Relaxed structures: VTl2F4

Biaxial strain was applied to VTl2F4 in the (001) plane. Positive strain is tensile. Indices refer to the conventional cell of the ordered crystal (I4/mmm). The atoms and the rest of the lattice relaxed, so that the only stress is the imposed one.

VTl2F4 (I4/mmm), spin-polarized, relaxed in PBEsol:
{"group": "I4/mmm", "cell": {"a": 4.021, "c": 14.483}, "sites": [["F", "4c", 0, 0.5, 0], ["F", "4e", 0, 0, 0.1382], ["Tl", "4e", 0, 0, 0.3393], ["V", "2a", 0, 0, 0]]}

VTl2F4 (I4/mmm), spin-polarized, relaxed in HISS:
{"group": "I4/mmm", "cell": {"a": 4.165, "c": 14.113}, "sites": [["F", "4c", 0, 0.5, 0], ["F", "4e", 0, 0, 0.1472], ["Tl", "4e", 0, 0, 0.3506], ["V", "2a", 0, 0, 0]]}

VTl2F4 (I4/mmm), spin-polarized, relaxed in HSE06:
{"group": "I4/mmm", "cell": {"a": 4.177, "c": 14.253}, "sites": [["F", "4c", 0, 0.5, 0], ["F", "4e", 0, 0, 0.1457], ["Tl", "4e", 0, 0, 0.3512], ["V", "2a", 0, 0, 0]]}

VTl2F4 (I4/mmm), +0.8% biaxial strain in the (001) plane, spin-polarized, relaxed in r2SCAN:
{"group": "I4/mmm", "cell": {"a": 4.166, "c": 13.889}, "sites": [["F", "4c", 0, 0.5, 0], ["F", "4e", 0, 0, 0.1484], ["Tl", "4e", 0, 0, 0.3496], ["V", "2a", 0, 0, 0]]}

VTl2F4 (I4/mmm), +0.8% biaxial strain in the (001) plane, spin-polarized, relaxed in PBEsol:
{"group": "I4/mmm", "cell": {"a": 4.054, "c": 14.306}, "sites": [["F", "4c", 0, 0.5, 0], ["F", "4e", 0, 0, 0.1401], ["Tl", "4e", 0, 0, 0.3413], ["V", "2a", 0, 0, 0]]}

VTl2F4 (I4/mmm), +0.8% biaxial strain in the (001) plane, spin-polarized, relaxed in HISS:
{"group": "I4/mmm", "cell": {"a": 4.198, "c": 14.004}, "sites": [["F", "4c", 0, 0.5, 0], ["F", "4e", 0, 0, 0.148], ["Tl", "4e", 0, 0, 0.3509], ["V", "2a", 0, 0, 0]]}

VTl2F4 (I4/mmm), +0.8% biaxial strain in the (001) plane, spin-polarized, relaxed in HSE06:
{"group": "I4/mmm", "cell": {"a": 4.212, "c": 14.12}, "sites": [["F", "4c", 0, 0.5, 0], ["F", "4e", 0, 0, 0.1469], ["Tl", "4e", 0, 0, 0.3514], ["V", "2a", 0, 0, 0]]}

VTl2F4 (I4/mmm), +1.6% biaxial strain in the (001) plane, spin-polarized, relaxed in r2SCAN:
{"group": "I4/mmm", "cell": {"a": 4.199, "c": 13.79}, "sites": [["F", "4c", 0, 0.5, 0], ["F", "4e", 0, 0, 0.1492], ["Tl", "4e", 0, 0, 0.3502], ["V", "2a", 0, 0, 0]]}

VTl2F4 (I4/mmm), +1.6% biaxial strain in the (001) plane, spin-polarized, relaxed in PBEsol:
{"group": "I4/mmm", "cell": {"a": 4.086, "c": 14.154}, "sites": [["F", "4c", 0, 0.5, 0], ["F", "4e", 0, 0, 0.1417], ["Tl", "4e", 0, 0, 0.3429], ["V", "2a", 0, 0, 0]]}

VTl2F4 (I4/mmm), +1.6% biaxial strain in the (001) plane, spin-polarized, relaxed in HISS:
{"group": "I4/mmm", "cell": {"a": 4.231, "c": 13.902}, "sites": [["F", "4c", 0, 0.5, 0], ["F", "4e", 0, 0, 0.1488], ["Tl", "4e", 0, 0, 0.3512], ["V", "2a", 0, 0, 0]]}

VTl2F4 (I4/mmm), +1.6% biaxial strain in the (001) plane, spin-polarized, relaxed in HSE06:
{"group": "I4/mmm", "cell": {"a": 4.245, "c": 14.011}, "sites": [["F", "4c", 0, 0.5, 0], ["F", "4e", 0, 0, 0.1477], ["Tl", "4e", 0, 0, 0.3517], ["V", "2a", 0, 0, 0]]}

VTl2F4 (I4/mmm), +2.4% biaxial strain in the (001) plane, spin-polarized, relaxed in r2SCAN:
{"group": "I4/mmm", "cell": {"a": 4.232, "c": 13.697}, "sites": [["F", "4c", 0, 0.5, 0], ["F", "4e", 0, 0, 0.15], ["Tl", "4e", 0, 0, 0.3508], ["V", "2a", 0, 0, 0]]}

VTl2F4 (I4/mmm), +2.4% biaxial strain in the (001) plane, spin-polarized, relaxed in PBEsol:
{"group": "I4/mmm", "cell": {"a": 4.118, "c": 14.017}, "sites": [["F", "4c", 0, 0.5, 0], ["F", "4e", 0, 0, 0.1432], ["Tl", "4e", 0, 0, 0.3444], ["V", "2a", 0, 0, 0]]}

VTl2F4 (I4/mmm), +2.4% biaxial strain in the (001) plane, spin-polarized, relaxed in HISS:
{"group": "I4/mmm", "cell": {"a": 4.265, "c": 13.805}, "sites": [["F", "4c", 0, 0.5, 0], ["F", "4e", 0, 0, 0.1495], ["Tl", "4e", 0, 0, 0.3515], ["V", "2a", 0, 0, 0]]}

VTl2F4 (I4/mmm), +2.4% biaxial strain in the (001) plane, spin-polarized, relaxed in HSE06:
{"group": "I4/mmm", "cell": {"a": 4.279, "c": 13.907}, "sites": [["F", "4c", 0, 0.5, 0], ["F", "4e", 0, 0, 0.1484], ["Tl", "4e", 0, 0, 0.3519], ["V", "2a", 0, 0, 0]]}

VTl2F4 (I4/mmm), +2.4% biaxial strain in the (001) plane, other dimensions held, spin-polarized, relaxed in r2SCAN:
{"group": "I4/mmm", "cell": {"a": 4.232, "c": 13.996}, "sites": [["F", "4c", 0, 0.5, 0], ["F", "4e", 0, 0, 0.1474], ["Tl", "4e", 0, 0, 0.3516], ["V", "2a", 0, 0, 0]]}

VTl2F4 (I4/mmm), +2.4% biaxial strain in the (001) plane, other dimensions held, spin-polarized, relaxed in PBEsol:
{"group": "I4/mmm", "cell": {"a": 4.118, "c": 14.484}, "sites": [["F", "4c", 0, 0.5, 0], ["F", "4e", 0, 0, 0.1386], ["Tl", "4e", 0, 0, 0.3457], ["V", "2a", 0, 0, 0]]}

VTl2F4 (I4/mmm), +2.4% biaxial strain in the (001) plane, other dimensions held, spin-polarized, relaxed in HISS:
{"group": "I4/mmm", "cell": {"a": 4.265, "c": 14.115}, "sites": [["F", "4c", 0, 0.5, 0], ["F", "4e", 0, 0, 0.1467], ["Tl", "4e", 0, 0, 0.3528], ["V", "2a", 0, 0, 0]]}

VTl2F4 (I4/mmm), +2.4% biaxial strain in the (001) plane, other dimensions held, spin-polarized, relaxed in HSE06:
{"group": "I4/mmm", "cell": {"a": 4.279, "c": 14.245}, "sites": [["F", "4c", 0, 0.5, 0], ["F", "4e", 0, 0, 0.1453], ["Tl", "4e", 0, 0, 0.3536], ["V", "2a", 0, 0, 0]]}
